Co2NiPt3Si6 (Pm)

This crystal was built from CoNi2Si3 (P21/m; itself made from NiSi by substitution) by replacing 75% of the Ni by Pt in an ordered pattern.

Structure relaxed by r2SCAN in the program VASP. Also run on that structure: the hybrid HSE06 (VASP). Relaxed separately: PBEsol (VASP).

Computing times, on virtual CPUs of a shared Intel Xeon server
Method | k-points | One run
r2SCAN (VASP) | 5×9×4 | not given
r2SCAN (GPAW) | 5×9×4 | 5.1 min on 8 CPUs
PBEsol (VASP) | 5×9×4 | not given
rSCAN (VASP) | 5×9×4 | not given
HSE06 (VASP) | 6×10×4 | not given
One run is the wall time to compute the 12-atom cell from scratch, at fixed geometry with those k-points, plus any analysis of its bands, orbitals and charges, which differs between methods. HSE06 (VASP) takes its exact exchange from every second k-point along each axis.

The properties listed below are for a state with no moment on Co or Ni. HSE06 tends to make a metal's bands too wide and its moments too large, so a GGA is often nearer to measurement. The density of states is a broadened average over interpolated bands, and can be 20% or more from the value at the Fermi level itself.

data_Co2NiPt3Si6
_symmetry_space_group_name_H-M 'Pm'
_symmetry_Int_Tables_number 6
_cell_length_a 5.801
_cell_length_b 3.311
_cell_length_c 8.045
_cell_angle_alpha 90
_cell_angle_beta 93.19
_cell_angle_gamma 90
loop_
_atom_site_label
_atom_site_fract_x
_atom_site_fract_y
_atom_site_fract_z
Si1 0.8303 0.5 0.9823
Si2 0.1659 0 0.018
Si3 0.4551 0.5 0.6294
Si4 0.8749 0 0.714
Si5 0.1327 0.5 0.2938
Si6 0.5276 0 0.3659
Co1 0.1246 0.5 0.7986
Co2 0.8744 0 0.1988
Pt1 0.4757 0.5 0.1404
Pt2 0.5168 0 0.8515
Ni1 0.2007 0 0.52
Pt3 0.8211 0.5 0.4874

At 0 K, the machine-learned potential PET-OMat-S finds no imaginary vibration in a supercell of 24 atoms. Its r2SCAN energy of mixing from CoNi2Si3 and CoPt2Si3 in the P21/m structure is +12 meV/atom.

Property | r2SCAN | HSE06 | PBEsol
Formation energy (eV/atom) | −0.471 | n/a | −0.613
Volume per atom (Å³) | 12.86 | n/a | 12.74
Density of states within 0.4 eV of E_F (states/eV per atom) | 0.26 | 0.18 | 0.29

It has no band gap in r2SCAN. It has none in HSE06 either.